Computed properties of In2Ge2Ga2Te3Se3 (Amm2)

In2Ge2Ga2Te3Se3 was derived from InGeGaTe3 (I4mm; itself made from InTe by substitution) by replacing 50% of the Te by Se in an ordered pattern.

PBEsol: plane-wave DFT (our DFT code), gave the structure
HSE06: hybrid DFT (our DFT code), relaxed for itself
PET-MAD-S 1.6: machine-learned potential, relaxed for itself

Computing times, on virtual CPUs of a shared AMD EPYC server
Method | k-points | One run
PBEsol (our DFT code) | 5×5×5 | 1.7 min on 1 CPU
r2SCAN (our DFT code) | 5×5×5 | 94 s on 1 CPU
HSE06 (our DFT code) | 5×5×5 | 2 min on 8 CPUs
HISS (our DFT code) | 5×5×5 | 2.4 min on 8 CPUs
PET-MAD-S 1.6 | n/a | under 1 s on 1 CPU
One run is the wall time to compute the 12-atom cell from scratch, at fixed geometry with those k-points, plus any analysis of its bands, orbitals and charges, which differs between methods.

A machine-learned potential finds that this structure, once disturbed, distorts and gains at least 8 meV per atom. HSE06 tends to make a metal's bands too wide and its moments too large, so a GGA is often nearer to measurement. The density of states is a broadened average over interpolated bands, and can be 20% or more from the value at the Fermi level itself.

data_In2Ge2Ga2Te3Se3
_symmetry_space_group_name_H-M 'Amm2'
_symmetry_Int_Tables_number 38
_cell_length_a 5.777
_cell_length_b 5.764
_cell_length_c 17.754
_cell_angle_alpha 90
_cell_angle_beta 90
_cell_angle_gamma 90
loop_
_atom_site_label
_atom_site_fract_x
_atom_site_fract_y
_atom_site_fract_z
Ga1 0 0 0.6581
Ga2 0.5 0 0.1747
Ge1 0.5 0 0.8175
Ge2 0 0 0.3385
In1 0 0 0.9985
In2 0.5 0 0.4885
Se1 0.5 0 0.6742
Te1 0 0 0.1743
Te2 0 0 0.8315
Se2 0.5 0 0.3303
Se3 0 0 0.5049
Te3 0.5 0 0.0089

Formation energy (eV/atom): PBEsol gives −0.242, HSE06 gives −0.241, PET-MAD-S 1.6 gives −0.266
Volume per atom (Å³): PBEsol gives 24.63, HSE06 gives 25.58, PET-MAD-S 1.6 gives 25.58
Density of states within 0.4 eV of E_F (states/eV per atom): PBEsol gives 0.33, HSE06 gives 0.26

It has no band gap in PBEsol. It has none in HSE06 or HISS either. BEEF-vdW in the program VASP disagrees on the volume per atom, giving 27.64 Å³.

At 0 K, PBEsol finds it unstable, with imaginary vibration at the zone centre (down to 93i cm⁻¹).